La2Co2NiPt (Pmma)

La2Co2NiPt was modelled from LaCoNi (Imma) by making a 1 + 1 superlattice of Ni and Pt (010) planes ({0001} on the underlying hexagonal axes).

We optimised the atoms and lattice with plane-wave PBEsol in VASP, keeping the symmetry. We then ran r2SCAN (VASP) on the result. For comparison we relaxed it with the machine-learned potential PET-OMat-S.

Computing times, on virtual CPUs of a shared Intel Xeon server
Method | k-points | One run
PBEsol (VASP) | 8×5×4 | not given
r2SCAN (VASP) | 8×5×4 | not given
TM (VASP) | 8×5×4 | not given
PET-OMat-S | n/a | under 1 s on 1 CPU
PBEsol+DMFT (w2dynamics) | 8×6×4 | 14 min on 16 CPUs
One run is the wall time to compute the 12-atom cell from scratch, at fixed geometry with those k-points, plus any analysis of its bands, orbitals and charges, which differs between methods. DMFT's k-points and times are for primitive cells, which can have fewer atoms, and one run covers its bands and all the iterations of its loop.

Bulk La2Co2NiPt (1 + 1 superlattice) was computed with parallel spins. At its relaxed geometry under PBEsol, one antiparallel start ends about 20 meV per magnetic atom higher, and no other order was tried.

The crystal is orthorhombic (Pmma). Its primitive cell in JSON:
{"lattice_angstrom": [[4.0274, 0.0, 0.0], [0.0, 7.1078, 0.0], [0.0, 0.0, 8.0949]], "species": ["Co", "Co", "Co", "Co", "Pt", "Pt", "Ni", "Ni", "La", "La", "La", "La"], "fractional": [[0.0, 0.3119, 0.25], [0.5, 0.8217, 0.75], [0.5, 0.1881, 0.25], [0.0, 0.6783, 0.75], [0.0, 0.6414, 0.25], [0.5, 0.8586, 0.25], [0.5, 0.1593, 0.75], [0.0, 0.3407, 0.75], [0.0, 0.0037, 0.9937], [0.5, 0.4963, 0.5063], [0.5, 0.4963, 0.9937], [0.0, 0.0037, 0.5063]]}

Property | PBEsol | PET-OMat-S | r2SCAN
Formation energy (eV/atom) | −0.315 | −0.366 | n/a
Spin moment per atom (μB) | 0.13 | n/a | 0.35
Volume per atom (Å³) | 19.31 | 20.25 | n/a
Bulk modulus (GPa) | n/a | 89 | n/a

It has no band gap in PBEsol. r2SCAN-L in the program VASP has no result, as it failed a test of convergence. Dynamical mean-field theory (PBEsol+DMFT in w2dynamics; U = 7.3 eV and J = 0.88 eV on Co d; U = 8.5 eV and J = 0.93 eV on Ni d; no 4f states) describes the paramagnet at 600 K. Such results depend on U and J. The paramagnet is a Fermi liquid. It has a mass enhancement of 1.8 and no large unscreened d moment.

At 0 K, PET-OMat-S finds no imaginary vibration in a supercell of 24 atoms.